Relaxed structures: ScZn2

In ScZn2, one Sc atom in 9 was replaced by Mg, Ti or W. All runs used one cell of 27 atoms, in which the atoms and the lattice relaxed.

ScZn2 (P-62m), relaxed in PBEsol:
{"group": "P-62m", "cell": {"a": 6.994, "c": 3.524}, "sites": [["Sc", "3f", 0, 0.5944, 0], ["Zn", "1a", 0, 0, 0], ["Zn", "2d", "1/3", "2/3", 0.5], ["Zn", "3g", 0, 0.2643, 0.5]]}

ScZn2 (P-62m), relaxed in r2SCAN+SOC:
{"group": "P-62m", "cell": {"a": 7.029, "c": 3.57}, "sites": [["Sc", "3g", 0, 0.4069, 0.5], ["Zn", "1b", 0, 0, 0.5], ["Zn", "2c", "1/3", "2/3", 0], ["Zn", "3f", 0, 0.7372, 0]]}

ScZn2 (P-62m), relaxed in HSE06:
{"group": "P-62m", "cell": {"a": 7.153, "c": 3.557}, "sites": [["Sc", "3g", 0, 0.4052, 0.5], ["Zn", "1b", 0, 0, 0.5], ["Zn", "2c", "1/3", "2/3", 0], ["Zn", "3f", 0, 0.7341, 0]]}

Mg substituting for Sc in ScZn2 (P-62m), 1 in 9, relaxed in r2SCAN:
27
Lattice="7.0417 -0.0199 3.5362 -3.5385 6.1289 3.5371 -3.5036 -6.1082 3.5362" pbc="T T T"
Zn 0.012 -0.02 0.048
Zn -0.923 -1.635 1.811
Zn 1.878 -0.018 1.811
Zn -0.941 1.631 1.754
Sc -2.112 -3.655 3.547
Sc -2.888 0.02 3.522
Zn -0.014 0.024 3.524
Sc 4.221 0.001 3.547
Sc 1.427 2.511 3.522
Sc -2.102 3.64 3.535
Sc 1.43 -2.478 3.55
Zn -0.956 -1.616 5.235
Zn 1.877 0.02 5.235
Zn 2.62 -4.538 5.304
Zn 0.027 -4.083 5.288
Zn 3.522 -2.065 5.288
Zn -3.54 -2.033 5.302
Zn -5.191 0.017 5.333
Zn -0.93 1.611 5.316
Zn -3.522 2.042 5.326
Zn 3.531 2.05 5.302
Zn -0.007 4.071 5.326
Zn 2.581 4.504 5.333
Zn 0.016 -0.028 7.039
Mg 1.405 -2.433 7.056
Sc -2.856 -0.004 7.077
Sc 1.431 2.471 7.077

Mg substituting for Sc in ScZn2 (P-62m), 1 in 9, relaxed in PBEsol:
27
Lattice="7.0128 -0.0181 3.4878 -3.5225 6.1012 3.4888 -3.4908 -6.0823 3.4878" pbc="T T T"
Zn 0.01 -0.018 0.048
Zn -0.942 1.632 1.737
Zn -0.926 -1.639 1.785
Zn 1.882 -0.017 1.785
Sc -2.116 -3.648 3.495
Sc 1.418 -2.456 3.502
Sc -2.868 0.015 3.478
Zn -0.014 0.024 3.477
Sc 4.217 0.009 3.495
Sc 1.421 2.491 3.478
Sc -2.099 3.635 3.489
Zn 2.602 -4.507 5.225
Zn 0.021 -4.066 5.203
Zn 3.511 -2.052 5.203
Zn -3.525 -2.026 5.239
Zn -0.961 -1.621 5.161
Zn 1.884 0.021 5.161
Zn -0.933 1.616 5.242
Zn 3.517 2.04 5.239
Zn -5.158 0.017 5.263
Zn -3.508 2.032 5.256
Zn -0.006 4.054 5.256
Zn 2.564 4.475 5.263
Zn 0.016 -0.028 6.942
Mg 1.397 -2.419 6.958
Sc -2.833 -0.007 6.979
Sc 1.422 2.45 6.979

Mg substituting for Sc in ScZn2 (P-62m), 1 in 9, relaxed in HSE06:
27
Lattice="7.209 -0.0188 3.4826 -3.6205 6.2708 3.4819 -3.5882 -6.2526 3.4826" pbc="T T T"
Zn 0.01 -0.017 0.059
Zn -0.987 1.709 1.721
Zn -0.965 -1.716 1.784
Zn 1.968 -0.022 1.784
Sc -2.167 -3.773 3.494
Sc 1.457 -2.523 3.493
Sc -2.917 0.023 3.467
Zn -0.008 0.013 3.456
Sc 4.351 -0.009 3.494
Sc 1.438 2.538 3.467
Sc -2.17 3.759 3.481
Zn -0.995 -1.687 5.145
Zn 1.959 0.018 5.145
Zn 2.655 -4.599 5.249
Zn 0.028 -4.18 5.207
Zn -3.621 -2.08 5.227
Zn 3.606 -2.114 5.207
Zn -0.968 1.677 5.215
Zn -3.604 2.088 5.239
Zn 3.612 2.096 5.227
Zn -0.006 4.165 5.239
Zn -5.268 0.015 5.259
Zn 2.621 4.569 5.259
Zn 0.007 -0.012 6.936
Mg 1.413 -2.448 6.952
Sc -2.898 -0.003 6.968
Sc 1.452 2.508 6.968

Ti substituting for Sc in ScZn2 (P-62m), 1 in 9, relaxed in r2SCAN:
27
Lattice="7.0295 -0.0013 3.5149 -3.5159 6.0897 3.5151 -3.5137 -6.0883 3.5149" pbc="T T T"
Zn -0.949 1.644 1.612
Zn -0.938 -1.645 1.787
Zn 1.894 -0.01 1.787
Zn -0.014 0.025 3.448
Sc -2.035 -3.676 3.538
Sc 4.201 -0.076 3.538
Sc -2.839 0.072 3.481
Sc 1.357 2.494 3.481
Sc -2.066 3.579 3.467
Zn -3.473 6.016 3.536
Sc 1.432 -2.48 3.563
Zn -3.538 -2.017 5.123
Zn 3.516 2.055 5.123
Zn -5.167 -0.021 5.238
Zn 2.601 4.464 5.238
Zn -0.91 -1.575 5.28
Zn 1.819 0 5.28
Zn -0.921 1.596 5.279
Zn -3.495 2.032 5.28
Zn -0.012 4.043 5.28
Zn 2.578 -4.466 5.41
Zn 0.038 -4.038 5.414
Zn 3.478 -2.052 5.414
Ti 1.376 -2.383 7.03
Sc -2.87 0 7.039
Sc 1.435 2.485 7.039
Zn -0.014 0.023 7.075

Ti substituting for Sc in ScZn2 (P-62m), 1 in 9, relaxed in PBEsol:
27
Lattice="7.0328 -0.0003 3.4311 -3.5169 6.0914 3.4315 -3.5162 -6.0908 3.4311" pbc="T T T"
Zn -0.963 1.669 1.564
Zn -0.949 -1.669 1.745
Zn 1.92 -0.012 1.745
Zn -0.013 0.023 3.361
Sc -2.809 0.076 3.399
Sc 1.339 2.471 3.399
Sc -2.079 3.602 3.382
Zn -3.476 6.021 3.449
Sc -2.045 -3.703 3.453
Sc 1.421 -2.461 3.481
Sc 4.229 -0.081 3.453
Zn -3.536 -2.018 4.991
Zn 3.516 2.053 4.991
Zn -5.14 -0.022 5.111
Zn 2.589 4.44 5.111
Zn -0.924 -1.598 5.157
Zn 1.846 0.001 5.157
Zn -0.934 1.617 5.156
Zn -3.496 2.033 5.154
Zn -0.013 4.044 5.154
Zn 2.563 -4.44 5.289
Zn 0.034 -4.041 5.295
Zn 3.483 -2.05 5.295
Ti 1.36 -2.355 6.863
Sc -2.848 0 6.871
Zn -0.017 0.029 6.915
Sc 1.424 2.467 6.871

Ti substituting for Sc in ScZn2 (P-62m), 1 in 9, relaxed in HSE06:
27
Lattice="7.227 0.0021 3.4255 -3.6117 6.2556 3.4256 -3.6153 -6.2577 3.4255" pbc="T T T"
Zn -1.006 1.742 1.539
Zn -0.995 -1.742 1.758
Zn 2.006 -0.009 1.758
Zn -0.017 0.029 3.344
Sc -2.111 -3.839 3.447
Sc 4.38 -0.092 3.447
Sc -2.866 0.084 3.395
Sc 1.36 2.524 3.395
Sc -2.144 3.714 3.368
Sc 1.448 -2.507 3.484
Zn -3.567 6.179 3.456
Zn -3.636 -2.079 4.96
Zn 3.618 2.11 4.96
Zn -0.965 -1.666 5.142
Zn -5.261 -0.034 5.092
Zn 1.925 0.003 5.142
Zn -3.593 2.089 5.148
Zn -0.013 4.156 5.148
Zn 2.66 4.539 5.092
Zn -0.976 1.69 5.151
Zn 2.621 -4.539 5.298
Zn 0.039 -4.148 5.308
Zn 3.573 -2.108 5.308
Ti 1.38 -2.389 6.852
Sc -2.913 -0.002 6.858
Zn -0.017 0.029 6.899
Sc 1.458 2.522 6.858

W substituting for Sc in ScZn2 (P-62m), 1 in 9, relaxed in r2SCAN:
27
Lattice="7.1093 0.013 3.4084 -3.5426 6.1359 3.4067 -3.5659 -6.1503 3.4084" pbc="T T T"
Zn 0.061 -0.105 0.185
Zn -1.022 1.77 1.458
Zn -1.005 -1.765 1.802
Zn 2.031 -0.012 1.802
Zn -0.05 0.087 3.174
Sc -2.093 3.625 3.349
Sc -2.093 -3.816 3.44
Sc 4.351 -0.095 3.44
Sc -2.863 0.091 3.364
Sc 1.353 2.525 3.364
Sc 1.418 -2.456 3.484
Zn -3.594 -2.038 4.916
Zn 3.562 2.093 4.916
Zn -0.935 -1.576 5.038
Zn 1.833 0.022 5.038
Zn -5.238 -0.068 5.11
Zn -0.924 1.601 5.098
Zn -3.523 2.025 5.142
Zn 0.008 4.064 5.142
Zn 2.678 4.502 5.11
Zn 2.602 -4.507 5.314
Zn 0.056 -4.067 5.286
Zn 3.494 -2.082 5.286
W 1.327 -2.298 6.797
Sc -2.869 -0.017 6.835
Zn -0.003 0.006 6.845
Sc 1.449 2.476 6.835

W substituting for Sc in ScZn2 (P-62m), 1 in 9, relaxed in PBEsol:
27
Lattice="7.083 0.0113 3.3572 -3.5308 6.1156 3.3555 -3.5513 -6.1284 3.3572" pbc="T T T"
Zn 0.056 -0.097 0.153
Zn -1.017 1.762 1.449
Zn -0.999 -1.757 1.764
Zn 2.021 -0.013 1.764
Zn -0.045 0.078 3.152
Sc -2.834 0.089 3.316
Sc 1.34 2.498 3.316
Sc -2.094 3.626 3.296
Sc -2.09 -3.803 3.385
Sc 1.407 -2.436 3.434
Sc 4.339 -0.091 3.385
Zn -3.573 -2.032 4.846
Zn 3.547 2.079 4.846
Zn -0.936 -1.591 4.978
Zn -5.194 -0.064 5.026
Zn 1.846 0.016 4.978
Zn -0.933 1.615 5.031
Zn 2.652 4.466 5.026
Zn -3.51 2.022 5.065
Zn 0.004 4.051 5.065
Zn 2.582 -4.472 5.223
Zn 0.047 -4.058 5.2
Zn 3.491 -2.07 5.2
W 1.323 -2.292 6.693
Sc -2.85 -0.016 6.73
Sc 1.439 2.46 6.73
Zn -0.006 0.011 6.752

W substituting for Sc in ScZn2 (P-62m), 1 in 9, relaxed in r2SCAN+SOC:
27
Lattice="7.1093 0.013 3.4084 -3.5426 6.1359 3.4068 -3.5659 -6.1503 3.4084" pbc="T T T"
Zn 0.06 -0.105 0.185
Zn -1.022 1.769 1.46
Zn -1.005 -1.765 1.802
Zn 2.031 -0.012 1.802
Zn -0.05 0.086 3.175
Sc -2.094 3.626 3.349
Sc -2.093 -3.816 3.44
Sc 4.351 -0.095 3.44
Sc -2.864 0.09 3.364
Sc 1.354 2.525 3.364
Sc 1.418 -2.457 3.484
Zn -3.594 -2.038 4.916
Zn 3.562 2.093 4.916
Zn -0.936 -1.576 5.037
Zn 1.833 0.023 5.037
Zn -5.237 -0.067 5.111
Zn -0.924 1.601 5.096
Zn -3.523 2.025 5.144
Zn 0.008 4.064 5.144
Zn 2.677 4.502 5.111
Zn 2.602 -4.508 5.314
Zn 0.056 -4.068 5.285
Zn 3.495 -2.082 5.285
W 1.327 -2.298 6.798
Sc -2.869 -0.017 6.835
Zn -0.004 0.006 6.845
Sc 1.449 2.476 6.835

W substituting for Sc in ScZn2 (P-62m), 1 in 9, relaxed in HSE06:
27
Lattice="7.2295 0.0131 3.3924 -3.6025 6.2397 3.3907 -3.6261 -6.2544 3.3924" pbc="T T T"
Zn 0.062 -0.108 0.179
Zn -1.045 1.81 1.436
Zn -1.027 -1.803 1.815
Zn 2.074 -0.012 1.815
Zn -0.056 0.097 3.171
Sc -2.139 3.705 3.304
Sc -2.135 -3.913 3.417
Sc 4.456 -0.107 3.417
Sc -2.894 0.103 3.355
Sc 1.357 2.558 3.355
Sc 1.428 -2.474 3.504
Zn -3.652 -2.083 4.872
Zn 3.63 2.122 4.872
Zn -0.97 -1.629 5.016
Zn 1.896 0.025 5.016
Zn -5.305 -0.078 5.071
Zn -0.959 1.661 5.088
Zn -3.577 2.073 5.127
Zn -0.007 4.134 5.127
Zn 2.72 4.555 5.071
Zn 2.637 -4.567 5.281
Zn 0.052 -4.14 5.272
Zn 3.56 -2.115 5.272
W 1.344 -2.328 6.752
Sc -2.924 -0.02 6.805
Zn 0.002 -0.004 6.804
Sc 1.479 2.522 6.805
